Relaxed structures: Ge3H

The hydrogen that caps both faces of a (111) film of Ge was replaced by F, Cl or Br. The film has 8 atoms in its cell. They relaxed, at the in-plane lattice that an earlier step gave it.

A sheet of Ge3H, relaxed in PBEsol (GPAW):
8
Lattice="4.021 0 0 -2.0105 3.4823 0 0 0 23.5088" pbc="T T F"
H 0 0 6.548
Ge 0 0 8.115
Ge 2.011 1.161 8.896
Ge 2.011 1.161 11.345
Ge 0 2.322 12.164
Ge 0 2.322 14.613
Ge 0 0 15.394
H 0 0 16.961

A sheet of Ge3H, with F for the outermost H, relaxed in PBEsol (GPAW):
8
Lattice="4.021 0 0 -2.0105 3.4823 0 0 0 23.6962" pbc="T T F"
F 0 0 6.472
Ge 0 0 8.231
Ge 2.011 1.161 8.977
Ge 2.011 1.161 11.434
Ge 0 2.322 12.262
Ge 0 2.322 14.719
Ge 0 0 15.465
F 0 0 17.224

A sheet of Ge3H, with Cl for the outermost H, relaxed in PBEsol (GPAW):
8
Lattice="4.021 0 0 -2.0105 3.4823 0 0 0 24.5962" pbc="T T F"
Cl 0 0 6.48
Ge 0 0 8.645
Ge 2.011 1.161 9.425
Ge 2.011 1.161 11.884
Ge 0 2.322 12.712
Ge 0 2.322 15.172
Ge 0 0 15.951
Cl 0 0 18.116

A sheet of Ge3H, with Br for the outermost H, relaxed in PBEsol (GPAW):
8
Lattice="4.021 0 0 -2.0105 3.4823 0 0 0 24.9562" pbc="T T F"
Br 0 0 6.499
Ge 0 0 8.818
Ge 2.011 1.161 9.603
Ge 2.011 1.161 12.064
Ge 0 2.322 12.892
Ge 0 2.322 15.354
Ge 0 0 16.138
Br 0 0 18.457
